K3FeF6 (Fm-3m)

The starting structure is Materials Project mp-1111491.

VASP relaxed the atoms and the lattice in PBE+U, with PBE PAW potentials (F, K_sv, Fe_pv), a 520 eV cutoff, Gaussian smearing of 0.05 eV, U = 5.3 eV on Fe d and 5×5×5 k-points along the computed cell's own vectors. r2SCAN was run once at that geometry, with no U, from the same starting spins. The spins are collinear and spin–orbit coupling is left out, so no moment has an orbital part. An atom's moment is the part within a sphere round it, so the atoms' moments needn't add up to the cell's. In a test, such moments on V to Ni lay typically 0.2 to 0.4 μB from measured ordered moments. In a test, a search of spin orders like the one below ended with antiparallel spins for three in four known antiferromagnets, and with parallel ones for seven in eight ferromagnets.

Computing times, on virtual CPUs of a shared server
Method | k-points | Work | Runs | Total CPU time
PBE+U (VASP) | 5×5×5 | 1 cell of 10 atoms, relaxed | 7 | 2 h
r2SCAN (VASP) | 5×5×5 | 1 cell of 10 atoms, fixed geometry | 1 | 11 min
A total includes any relaxation, mostly from another method's geometry, and further runs for band edges, spin states, other properties or references, whose cells and meshes can differ.

A machine-learned potential finds that the relaxed structure, once disturbed, distorts and gains about 28 meV per atom or more. The PBE+U formation energy is against the pure elements, each relaxed by the same method but with no U on Fe. It includes the fitted corrections of Wang et al. (2021) that the Materials Project uses: −0.462 eV for each F and −2.256 eV for each Fe. In a test on known compounds, such values lay typically 0.05 eV per atom from measured enthalpies, and over 0.18 in one case of ten. It doesn't show whether the crystal is stable against other compounds.

The crystal is cubic, Fm-3m (No. 225), with a = 8.933 Å. These and the sites are of the conventional cell, and the computed one has 10 atoms.

Element | Site | Position | Spin moment in PBE+U (μB) | Spin moment in r2SCAN (μB)
F | 24e | 0, 0, 0.2190 | 0.08 | 0.10
K | 8c | 1/4, 1/4, 1/4 | 0.00 | 0.00
K | 4b | 0, 0, 1/2 | 0.01 | 0.01
Fe | 4a | 0, 0, 0 | 4.42 | 4.29

Property | Method and value
Net spin moment of the 10-atom cell | PBE+U gives 5.00 μB, r2SCAN gives 5.00 μB
Formation energy | PBE+U gives −2.934 eV/atom
Volume | PBE+U gives 17.82 Å³ per atom

In PBE+U the state given has parallel spins, and a gap at the computed k-points. Its spins started with sizes of 5 μB on Fe. The crystal was first relaxed from a start with parallel spins, and two other patterns of signs were then tried at that geometry. The first state is the one given. The nearest other had antiparallel spins that cancel, and lay within 1 meV per atom of Fe of it, above or below. So small a difference leaves the true order open. The relaxation kept the symmetry of the atoms and their starting spins. Any distortions of under 0.02 Å were then averaged out.